Relaxed structures: Si8Ge5Sn3

One point defect at a time was put into Si8Ge5Sn3: Si vacancy (site 3 of 8); Si vacancy (site 6 of 8); Ge vacancy (site 2 of 5). The perfect cell has 32 atoms. Its lattice was held, and the atoms relaxed.

Si8Ge5Sn3 (P1), relaxed in r2SCAN:
32
Lattice="-0.0056 -8.058 -0.0005 -8.7838 2.0084 0.0157 -0.4451 -2.0155 -10.5373" pbc="T T T"
Si -6.493 -8.063 -9.811
Si -6.49 -4.034 -9.811
Ge -5.143 -6.048 -9.455
Ge -5.141 -2.019 -9.455
Ge -0.965 -8.059 -8.492
Ge -0.962 -4.03 -8.492
Ge -8.344 -4.036 -8.256
Ge -8.342 -0.007 -8.255
Si -4.122 -6.046 -7.22
Si -4.119 -2.017 -7.22
Si -2.801 -8.061 -6.902
Si -2.799 -4.031 -6.901
Ge -7.321 -4.035 -6.039
Ge -7.318 -0.006 -6.039
Si -6.001 -6.049 -5.772
Si -5.999 -2.02 -5.772
Si -1.661 -8.059 -4.807
Si -1.658 -4.03 -4.807
Si -0.383 -6.044 -4.5
Si -0.38 -2.015 -4.499
Sn -5.195 -6.047 -3.345
Sn -5.193 -2.018 -3.345
Sn -3.421 -4.033 -2.934
Sn -3.419 -0.004 -2.934
Sn -8.427 -4.034 -1.952
Sn -8.424 -0.005 -1.952
Si -6.929 -6.049 -1.466
Si -6.926 -2.02 -1.466
Si -2.833 -4.03 -0.443
Si -2.83 -0.001 -0.443
Ge -1.55 -6.045 -0.154
Ge -1.547 -2.016 -0.154

Si8Ge5Sn3 (P1), relaxed in PBEsol:
32
Lattice="-0.001 -8.0183 0.0019 -8.7668 2.0035 0.0103 -0.4489 -2.0021 -10.5319" pbc="T T T"
Si -6.484 -8.017 -9.803
Si -6.484 -4.007 -9.804
Ge -5.143 -6.012 -9.442
Ge -5.142 -2.003 -9.443
Ge -0.967 -8.017 -8.48
Ge -0.966 -4.007 -8.481
Ge -8.333 -4.008 -8.253
Ge -8.333 0.001 -8.254
Si -4.106 -6.012 -7.218
Si -4.106 -2.003 -7.219
Si -2.8 -8.017 -6.897
Si -2.8 -4.008 -6.898
Ge -7.3 -4.009 -6.042
Ge -7.299 0 -6.043
Si -5.982 -6.013 -5.778
Si -5.981 -2.004 -5.779
Si -1.647 -8.017 -4.817
Si -1.646 -4.008 -4.818
Si -0.377 -6.012 -4.502
Si -0.376 -2.003 -4.503
Sn -5.196 -6.014 -3.349
Sn -5.195 -2.005 -3.35
Sn -3.387 -4.01 -2.93
Sn -3.387 -0.001 -2.931
Sn -8.421 -4.009 -1.963
Sn -8.42 0 -1.964
Si -6.913 -6.014 -1.462
Si -6.913 -2.005 -1.463
Si -2.833 -4.01 -0.435
Si -2.833 -0.001 -0.436
Ge -1.545 -2.005 -0.15
Ge -1.545 -6.014 -0.149

A neutral Si vacancy (site 3 of 8) in Si8Ge5Sn3 (P1), 32-atom cell, relaxed in r2SCAN:
31
Lattice="-0.0056 -8.058 -0.0005 -8.7838 2.0084 0.0157 -0.4451 -2.0155 -10.5373" pbc="T T T"
Si -6.483 -8.044 -9.679
Si -6.476 -4 -9.719
Ge -5.145 -6.02 -9.335
Ge -5.12 -2.006 -9.329
Ge -0.993 -8.039 -8.429
Ge -0.954 -4.035 -8.385
Ge -8.327 -4.026 -8.151
Ge -8.351 0.002 -8.13
Si -4.158 -6.034 -7.092
Si -4.029 -2.011 -7.146
Si -2.8 -8.043 -6.785
Si -2.782 -4.038 -6.794
Ge -7.402 0.067 -5.853
Ge -7.448 -4.094 -5.811
Si -6.06 -6.038 -5.62
Sn -5.84 -2.005 -5.261
Si -1.72 -4.02 -4.657
Si -1.908 -8.136 -4.57
Si -0.564 -6.109 -4.28
Si -0.475 -1.988 -4.336
Sn -5.193 -6.079 -3.19
Sn -3.632 -3.745 -2.883
Sn -4.052 -0.691 -2.853
Sn -8.272 -3.869 -1.864
Sn -8.376 -0.012 -1.829
Si -6.599 -1.869 -1.486
Si -6.96 -6.001 -1.324
Si -2.903 -0.05 -0.458
Si -2.873 -3.999 -0.381
Ge -1.576 -6.039 -0.184
Ge -1.554 -2.019 -0.059

A neutral Si vacancy (site 3 of 8) in Si8Ge5Sn3 (P1), 32-atom cell, relaxed in PBEsol:
31
Lattice="-0.001 -8.0183 0.0019 -8.7668 2.0035 0.0103 -0.4489 -2.0021 -10.5319" pbc="T T T"
Si -6.468 -3.98 -9.755
Si -6.472 -8.006 -9.677
Ge -5.142 -5.985 -9.328
Ge -5.113 -1.998 -9.32
Ge -0.995 -7.998 -8.419
Ge -0.963 -4.02 -8.378
Ge -8.305 -4.001 -8.165
Ge -8.337 0 -8.123
Si -4.156 -6.003 -7.085
Si -4.045 -2.002 -7.122
Si -2.802 -8.002 -6.775
Si -2.788 -4.016 -6.785
Ge -7.44 -4.068 -5.821
Ge -7.375 0.032 -5.842
Si -6.056 -6.013 -5.621
Sn -5.809 -2.03 -5.172
Si -1.892 -8.083 -4.567
Si -1.741 -3.994 -4.645
Si -0.565 -6.069 -4.278
Si -0.479 -1.981 -4.333
Sn -5.194 -6.032 -3.192
Sn -3.688 -3.656 -2.898
Sn -3.977 -0.61 -2.84
Sn -8.251 -3.839 -1.873
Sn -8.348 -0.045 -1.843
Si -6.518 -1.88 -1.561
Si -6.955 -5.979 -1.32
Si -2.888 -3.971 -0.4
Si -2.879 -0.031 -0.447
Ge -1.565 -5.99 -0.186
Ge -1.547 -2.011 -0.067

A neutral Si vacancy (site 6 of 8) in Si8Ge5Sn3 (P1), 32-atom cell, relaxed in r2SCAN:
31
Lattice="-0.0056 -8.058 -0.0005 -8.7838 2.0084 0.0157 -0.4451 -2.0155 -10.5373" pbc="T T T"
Si -6.415 -3.999 -9.765
Si -6.422 -8.044 -9.726
Ge -5.085 -6.02 -9.381
Ge -5.059 -2.006 -9.375
Ge -0.933 -8.039 -8.476
Ge -0.893 -4.035 -8.431
Ge -8.266 -4.026 -8.197
Ge -8.29 0.002 -8.176
Si -3.968 -2.011 -7.193
Si -4.098 -6.034 -7.138
Si -2.739 -8.043 -6.832
Si -2.721 -4.038 -6.84
Ge -7.388 -4.094 -5.857
Ge -7.341 0.066 -5.899
Si -6 -6.038 -5.666
Sn -5.779 -2.006 -5.307
Si -1.659 -4.02 -4.703
Si -1.847 -8.136 -4.616
Si -0.414 -1.988 -4.383
Si -0.503 -6.109 -4.327
Sn -5.132 -6.079 -3.237
Sn -3.571 -3.745 -2.93
Sn -3.991 -0.69 -2.899
Sn -8.211 -3.869 -1.911
Sn -8.316 -0.012 -1.875
Si -6.538 -1.869 -1.533
Si -6.899 -6.001 -1.37
Si -2.842 -0.05 -0.505
Si -2.812 -3.999 -0.427
Ge -1.515 -6.038 -0.231
Ge -1.493 -2.018 -0.106

A neutral Si vacancy (site 6 of 8) in Si8Ge5Sn3 (P1), 32-atom cell, relaxed in PBEsol:
31
Lattice="-0.001 -8.0183 0.0019 -8.7668 2.0035 0.0103 -0.4489 -2.0021 -10.5319" pbc="T T T"
Si -6.407 -3.98 -9.802
Si -6.411 -8.006 -9.723
Ge -5.082 -5.985 -9.375
Ge -5.053 -1.998 -9.366
Ge -0.934 -7.998 -8.466
Ge -0.902 -4.02 -8.424
Ge -8.244 -4.001 -8.211
Ge -8.276 0.001 -8.169
Si -3.985 -2.002 -7.168
Si -4.095 -6.003 -7.132
Si -2.742 -8.002 -6.821
Si -2.728 -4.016 -6.832
Ge -7.38 -4.068 -5.867
Ge -7.315 0.032 -5.888
Si -5.996 -6.013 -5.667
Sn -5.748 -2.03 -5.219
Si -1.681 -3.994 -4.692
Si -1.832 -8.083 -4.614
Si -0.418 -1.981 -4.379
Si -0.505 -6.069 -4.324
Sn -5.134 -6.032 -3.238
Sn -3.627 -3.656 -2.944
Sn -3.917 -0.61 -2.886
Sn -8.19 -3.839 -1.92
Sn -8.287 -0.045 -1.89
Si -6.458 -1.88 -1.607
Si -6.894 -5.979 -1.367
Si -2.819 -0.031 -0.493
Si -2.828 -3.971 -0.447
Ge -1.504 -5.99 -0.233
Ge -1.487 -2.011 -0.114

A neutral Ge vacancy (site 2 of 5) in Si8Ge5Sn3 (P1), 32-atom cell, relaxed in r2SCAN:
31
Lattice="-0.0056 -8.058 -0.0005 -8.7838 2.0084 0.0157 -0.4451 -2.0155 -10.5373" pbc="T T T"
Si -6.482 -8.057 -9.798
Si -6.519 -4.042 -9.583
Ge -5.134 -6.045 -9.43
Ge -5.143 -2.024 -9.425
Ge -0.837 -7.936 -8.426
Ge -0.841 -4.16 -8.4
Ge -8.361 -0.013 -8.264
Si -4.096 -6.058 -7.211
Si -4.12 -2.001 -7.202
Si -2.771 -8.069 -6.92
Si -2.794 -4.019 -6.927
Ge -7.434 -4.03 -6.464
Ge -7.31 -0.002 -6.054
Si -6.052 -6.002 -5.871
Si -6.066 -2.064 -5.835
Si -1.661 -8.056 -4.814
Si -1.658 -4.027 -4.837
Si -0.35 -6.038 -4.628
Si -0.371 -2.016 -4.494
Sn -5.271 -6.01 -3.404
Sn -5.312 -2.05 -3.33
Sn -3.4 -4.023 -2.923
Sn -3.439 -0.009 -2.924
Sn -8.434 -4.016 -1.999
Sn -8.42 -0.023 -1.929
Si -6.937 -6.039 -1.46
Si -6.938 -2.03 -1.293
Si -2.813 -4.028 -0.421
Si -2.812 -0.015 -0.405
Ge -1.507 -6.037 -0.097
Ge -1.503 -2.035 -0.073

A neutral Ge vacancy (site 2 of 5) in Si8Ge5Sn3 (P1), 32-atom cell, relaxed in PBEsol:
31
Lattice="-0.001 -8.0183 0.0019 -8.7668 2.0035 0.0103 -0.4489 -2.0021 -10.5319" pbc="T T T"
Si -6.49 -8.013 -9.778
Si -6.581 -4.023 -9.502
Ge -5.147 -6.004 -9.412
Ge -5.163 -2.019 -9.408
Ge -0.759 -7.769 -8.401
Ge -0.768 -4.264 -8.373
Ge -8.403 -0.008 -8.277
Si -4.084 -6.025 -7.206
Si -4.088 -1.987 -7.208
Si -2.741 -8.012 -6.931
Si -2.771 -4.007 -6.948
Ge -7.454 -3.997 -6.579
Ge -7.289 0.002 -6.081
Si -6.053 -5.947 -5.892
Si -6.046 -2.062 -5.848
Si -1.647 -4.008 -4.853
Si -1.645 -8.01 -4.818
Si -0.323 -6.003 -4.643
Si -0.359 -2.007 -4.503
Sn -5.28 -5.969 -3.419
Sn -5.327 -2.039 -3.322
Sn -3.375 -4 -2.924
Sn -3.417 0 -2.91
Sn -8.433 -3.988 -2.011
Sn -8.413 -0.024 -1.941
Si -6.925 -6.003 -1.454
Si -6.933 -2.02 -1.257
Si -2.822 -4.002 -0.414
Si -2.807 -0.019 -0.377
Ge -1.499 -5.996 -0.067
Ge -1.485 -2.033 -0.046
